Mg3ZrIr4 (P4/mmm)

This crystal was modelled from Mg3TaIr4 (P4/mmm) by replacing Ta by Zr.

How was it computed?
r2SCAN: meta-GGA DFT (our DFT code), gave the structure
PBEsol: plane-wave DFT (our DFT code), relaxed for itself

Computing times, on virtual CPUs of a shared AMD EPYC server
Method | k-points | One run
r2SCAN (our DFT code) | 9×9×6 | 59 s on 1 CPU
PBEsol (our DFT code) | 9×9×6 | 44 s on 1 CPU
LAK (VASP) | 9×9×6 | not given
HSE06 (our DFT code) | 7×7×5 | 58 s on 4 CPUs
One run is the wall time to compute the 8-atom cell from scratch, at fixed geometry with those k-points, plus any analysis of its bands, orbitals and charges, which differs between methods.

The resistivity is only the part that phonons cause in a perfect, ordered crystal, by the Boltzmann equation with harmonic phonons and no thermal expansion. In tests, half of 74 compounds measured 1.1 to 2 times r2SCAN's value, or 1.2 to 2.1 times PBEsol's, in part from their defects. A quarter measured more, carbides often several times as much, and a few about a third less than was computed. Spin-orbit coupling is left out, and can matter with Ir: in tests with Ta, W, Re, Ir and Pt, leaving it out put the resistivity 4 to 36% low. The mean over directions is the inverse of the mean conductivity, and is near a polycrystal's value.

Where are the atoms?
data_Mg3ZrIr4
_symmetry_space_group_name_H-M 'P4/mmm'
_symmetry_Int_Tables_number 123
_cell_length_a 4.438
_cell_length_b 4.438
_cell_length_c 6.284
_cell_angle_alpha 90
_cell_angle_beta 90
_cell_angle_gamma 90
loop_
_atom_site_label
_atom_site_fract_x
_atom_site_fract_y
_atom_site_fract_z
Mg1 0 0 0
Mg2 0 0 0.5
Mg3 0.5 0.5 0
Zr1 0.5 0.5 0.5
Ir1 0 0.5 0.2447

What is known of its stability?
At 0 K, r2SCAN finds no imaginary vibration in a supercell of 144 atoms.

What does the calculation predict?
Method | Formation energy (eV/atom) | Volume per atom (Å³) | Resistivity from phonons at 300 K (mean over directions), in μΩ cm | Bulk modulus (GPa)
r2SCAN | −0.608 | 15.47 | 4.53 | n/a
PBEsol | −0.488 | 15.30 | 4.81 | 173

It has no band gap in r2SCAN. It has none in HSE06 either.